Relaxed structures: TlGaTe2

In TlGaTe2, a fraction x of the Ga atoms was replaced by In. Every composition used one cell of 8 atoms with 2 of these sites, and the atoms and the lattice relaxed.

TlGaTe2 (I4/mcm), relaxed in MS2 (GPAW):
{"group": "I4/mcm", "cell": {"a": 8.381, "c": 6.784}, "sites": [["Ga", "4b", 0, 0.5, 0.25], ["Te", "8h", 0.1717, 0.3283, 0], ["Tl", "4a", 0, 0, 0.25]]}

TlInTe2 (I4/mcm), relaxed in MS2 (GPAW):
{"group": "I4/mcm", "cell": {"a": 8.438, "c": 7.148}, "sites": [["In", "4b", 0, 0.5, 0.25], ["Te", "8h", 0.1826, 0.3174, 0.5], ["Tl", "4a", 0, 0, 0.25]]}
